Relaxed structures: Ir6NiGa5

Films of Ir6NiGa5 with (001) faces were cut to different thicknesses. Each has the bulk's composition, and bare surfaces. Indices refer to the conventional cell of the ordered crystal (Immm). On the cubic axes of the simpler crystal in which Ni and Ga aren't told apart, (001) is of the type {110}. The in-plane lattice was held at the bulk's, and all atoms relaxed.

Ir6NiGa5 (Immm), spin-polarized, relaxed in r2SCAN (doubtful):
{"group": "Immm", "cell": {"a": 4.255, "b": 6.011, "c": 12.765}, "sites": [["Ga", "2d", 0, 0.5, 0], ["Ga", "4i", 0, 0, 0.3328], ["Ga", "4j", 0, 0.5, 0.3376], ["Ir", "4h", 0, 0.2484, 0.5], ["Ir", "8l", 0, 0.252, 0.1676], ["Ni", "2a", 0, 0, 0]]}

The (001) surface of Ir6NiGa5 (Immm), 6.4 Å film, spin-polarized, relaxed in PBEsol:
12
Lattice="6.0002 0 0 0 4.2329 0 0 0 17.2537" pbc="T T F"
Ga 0 0 6.263
Ga 3 0 6.446
Ir 1.476 2.116 6.64
Ir 4.524 2.116 6.64
Ir 1.514 0 8.627
Ir 4.487 0 8.627
Ga 0 2.116 8.627
Ni 3 2.116 8.627
Ir 1.476 2.116 10.614
Ir 4.524 2.116 10.614
Ga 3 0 10.808
Ga 0 0 10.991

The (001) surface of Ir6NiGa5 (Immm), 6.4 Å film, spin-polarized, relaxed in r2SCAN (doubtful):
12
Lattice="6.0114 0 0 0 4.2557 0 0 0 17.2537" pbc="T T F"
Ga 0 0 6.265
Ga 3.006 0 6.454
Ir 1.477 2.128 6.629
Ir 4.534 2.128 6.629
Ir 1.513 0 8.627
Ir 4.498 0 8.627
Ga 0 2.128 8.627
Ni 3.006 2.128 8.627
Ir 1.477 2.128 10.624
Ir 4.534 2.128 10.624
Ga 3.006 0 10.799
Ga 0 0 10.988

The (001) surface of Ir6NiGa5 (Immm), 12.7 Å film, spin-polarized, relaxed in PBEsol:
24
Lattice="6.0002 0 0 0 4.2329 0 0 0 23.6187" pbc="T T F"
Ga 0 0 6.209
Ga 3 0 6.411
Ir 1.474 2.116 6.646
Ir 4.526 2.116 6.646
Ga 0 2.116 8.644
Ni 3 2.116 8.611
Ir 1.502 0 8.669
Ir 4.498 0 8.669
Ga 0 0 10.741
Ga 3 0 10.686
Ir 1.501 2.116 10.762
Ir 4.499 2.116 10.762
Ir 1.499 0 12.856
Ir 4.501 0 12.856
Ga 0 2.116 12.933
Ga 3 2.116 12.878
Ir 1.498 2.116 14.95
Ir 4.502 2.116 14.95
Ni 0 0 15.008
Ga 3 0 14.975
Ir 1.526 0 16.973
Ir 4.474 0 16.973
Ga 0 2.116 17.208
Ga 3 2.116 17.41

The (001) surface of Ir6NiGa5 (Immm), 12.7 Å film, spin-polarized, relaxed in r2SCAN (doubtful):
24
Lattice="6.0114 0 0 0 4.2557 0 0 0 23.6187" pbc="T T F"
Ga 0 0 6.201
Ga 3.006 0 6.39
Ir 1.481 2.128 6.616
Ir 4.531 2.128 6.616
Ga 0 2.128 8.618
Ni 3.006 2.128 8.608
Ir 1.51 0 8.661
Ir 4.501 0 8.661
Ga 0 0 10.733
Ga 3.006 0 10.687
Ir 1.499 2.128 10.767
Ir 4.513 2.128 10.767
Ir 1.507 0 12.852
Ir 4.505 0 12.852
Ga 0 2.128 12.932
Ga 3.006 2.128 12.886
Ni 0 0 15.011
Ga 3.006 0 15.001
Ir 1.495 2.128 14.958
Ir 4.516 2.128 14.958
Ir 1.525 0 17.003
Ir 4.487 0 17.003
Ga 0 2.128 17.228
Ga 3.006 2.128 17.418

The (001) surface of Ir6NiGa5 (Immm), 19.1 Å film, spin-polarized, relaxed in PBEsol:
36
Lattice="6.0002 0 0 0 4.2329 0 0 0 29.9837" pbc="T T F"
Ga 0 0 6.204
Ga 3 0 6.406
Ir 1.475 2.116 6.643
Ir 4.525 2.116 6.643
Ga 0 2.116 8.639
Ni 3 2.116 8.612
Ir 1.504 0 8.667
Ir 4.496 0 8.667
Ga 0 0 10.736
Ga 3 0 10.685
Ir 1.498 2.116 10.768
Ir 4.502 2.116 10.768
Ir 1.499 0 12.872
Ir 4.502 0 12.872
Ga 0 2.116 12.927
Ga 3 2.116 12.864
Ni 0 0 14.992
Ga 3 0 14.992
Ir 1.508 2.116 14.992
Ir 4.492 2.116 14.992
Ir 1.499 0 17.112
Ir 4.502 0 17.112
Ga 0 2.116 17.057
Ga 3 2.116 17.12
Ga 0 0 19.248
Ir 1.498 2.116 19.216
Ir 4.502 2.116 19.216
Ga 3 0 19.299
Ir 1.504 0 21.317
Ir 4.496 0 21.317
Ga 0 2.116 21.345
Ni 3 2.116 21.372
Ir 1.475 2.116 23.341
Ir 4.525 2.116 23.341
Ga 3 0 23.578
Ga 0 0 23.779

The (001) surface of Ir6NiGa5 (Immm), 19.1 Å film, spin-polarized, relaxed in r2SCAN (doubtful):
36
Lattice="6.0114 0 0 0 4.2557 0 0 0 29.9837" pbc="T T F"
Ga 0 0 6.18
Ga 3.006 0 6.375
Ir 1.482 2.128 6.606
Ir 4.53 2.128 6.606
Ga 0 2.128 8.603
Ni 3.006 2.128 8.598
Ir 1.51 0 8.652
Ir 4.502 0 8.652
Ga 0 0 10.718
Ga 3.006 0 10.671
Ir 1.494 2.128 10.768
Ir 4.517 2.128 10.768
Ir 1.506 0 12.865
Ir 4.506 0 12.865
Ga 0 2.128 12.923
Ga 3.006 2.128 12.852
Ni 0 0 14.992
Ga 3.006 0 14.992
Ir 1.525 2.128 14.992
Ir 4.487 2.128 14.992
Ir 1.506 0 17.119
Ir 4.506 0 17.119
Ga 0 2.128 17.06
Ga 3.006 2.128 17.132
Ir 1.494 2.128 19.216
Ir 4.517 2.128 19.216
Ga 0 0 19.265
Ga 3.006 0 19.312
Ir 1.51 0 21.332
Ir 4.502 0 21.332
Ga 0 2.128 21.381
Ni 3.006 2.128 21.385
Ir 1.482 2.128 23.378
Ir 4.53 2.128 23.378
Ga 3.006 0 23.608
Ga 0 0 23.804
